Relaxed structures: Mo2SeS3

Biaxial strain was applied to a sheet of Mo2SeS3 in its plane. Positive strain is tensile. Only the atoms relaxed in the strained cells.

A sheet of Mo2SeS3, relaxed in PBE (VASP):
12
Lattice="6.4288 -0.0009 0 -3.2148 5.5673 0 0 0 16.4372" pbc="T T F"
Se -1.609 4.64 6.489
S 0.001 1.855 6.664
S 3.213 1.856 6.697
S 1.608 4.638 6.664
Mo 6.416 0.006 8.217
Mo -1.595 2.776 8.219
Mo 1.594 2.791 8.222
Mo 0.012 5.56 8.219
S -1.609 4.64 9.742
S 0.001 1.855 9.774
S 1.608 4.638 9.774
Se 3.213 1.856 9.95

A sheet of Mo2SeS3, -0.8% biaxial strain in its plane, relaxed in PBE (VASP):
12
Lattice="6.3776 -0.0009 0 -3.1892 5.523 0 0 0 16.4372" pbc="T T F"
Se -1.596 4.603 6.48
S 0.001 1.841 6.656
S 3.187 1.841 6.687
S 1.595 4.601 6.656
Mo 6.366 0.006 8.217
Mo -1.583 2.755 8.219
Mo 1.583 2.768 8.222
Mo 0.011 5.516 8.219
S 0.001 1.84 9.782
S -1.596 4.603 9.751
S 1.595 4.602 9.782
Se 3.188 1.841 9.959

A sheet of Mo2SeS3, +0.8% biaxial strain in its plane, relaxed in PBE (VASP):
12
Lattice="6.4805 -0.0009 0 -3.2406 5.612 0 0 0 16.4372" pbc="T T F"
Se -1.622 4.677 6.498
S 0.001 1.87 6.672
S 3.239 1.871 6.706
S 1.621 4.676 6.672
Mo 6.467 0.007 8.217
Mo -1.606 2.798 8.219
Mo 1.606 2.814 8.222
Mo 0.013 5.604 8.219
S -1.622 4.677 9.732
S 0.001 1.87 9.766
S 1.621 4.675 9.766
Se 3.239 1.871 9.94

A sheet of Mo2SeS3, +1.6% biaxial strain in its plane, relaxed in PBE (VASP):
12
Lattice="6.5319 -0.0009 0 -3.2663 5.6566 0 0 0 16.4372" pbc="T T F"
Se -1.635 4.715 6.507
S 0.001 1.885 6.68
S 3.265 1.886 6.716
S 1.634 4.713 6.68
Mo 6.517 0.008 8.216
Mo -1.618 2.82 8.219
Mo 1.618 2.837 8.222
Mo 0.015 5.647 8.219
S -1.635 4.714 9.723
S 0.001 1.885 9.759
S 1.634 4.712 9.759
Se 3.264 1.886 9.931
